Tetragonal La3Ag2Zn from first principles

The starting structure is a calculated one from the Alexandria database (agm002384885).

The geometry is from r2SCAN (our DFT code, 500 eV cutoff) under symmetry constraints. Single-point runs followed with the hybrid HSE06 (our DFT code). Values from PBEsol (our DFT code) and the machine-learned potential PET-OMAD-S follow a separate relaxation.

Computing times, on virtual CPUs of a shared AMD EPYC server
Method | k-points | One run
r2SCAN (our DFT code) | 10×10×3 | 38 s on 1 CPU
r2SCAN (VASP) | 10×10×3 | not given
PBEsol (our DFT code) | 10×10×3 | 35 s on 1 CPU
r2SCAN+SOC (our DFT code) | 10×10×3 | 86 s on 2 CPUs
HSE06 (our DFT code) | 10×10×3 | 66 s on 6 CPUs
PET-OMAD-S | n/a | under 1 s on 1 CPU
One run is the wall time to compute the 6-atom cell from scratch, at fixed geometry with those k-points, plus any analysis of its bands, orbitals and charges, which differs between methods.

HSE06 tends to make a metal's bands too wide and its moments too large, so a GGA is often nearer to measurement. The density of states is a broadened average over interpolated bands, and can be 20% or more from the value at the Fermi level itself.

Tetragonal, P4/mmm (No. 123), with a = 3.796 Å, c = 11.356 Å
Zn 1d (1/2, 1/2, 1/2)
Ag 2h (1/2, 1/2, 0.1697)
La 1a (0, 0, 0), 2g (0, 0, 0.3413)

Property | Method and value
Formation energy (eV/atom) | r2SCAN gives −0.294, PBEsol gives −0.248, PET-OMAD-S gives −0.348
Volume per atom (Å³) | r2SCAN gives 27.28, PBEsol gives 25.95, PET-OMAD-S gives 25.91
Bulk modulus (GPa) | PBEsol gives 56, PET-OMAD-S gives 51
Density of states at E_F (states/eV per atom) | r2SCAN gives 0.86, HSE06 gives 0.60, PBEsol gives 1.04
Highest phonon at Γ (cm⁻¹) | PBEsol gives 122, PET-OMAD-S gives 121

It has no band gap in r2SCAN, and the states at the Fermi level are mainly La d. It has none in HSE06 either.

At 0 K, PBEsol finds no imaginary vibration at the zone centre, though PET-OMAD-S finds a vibration that is very soft or unstable.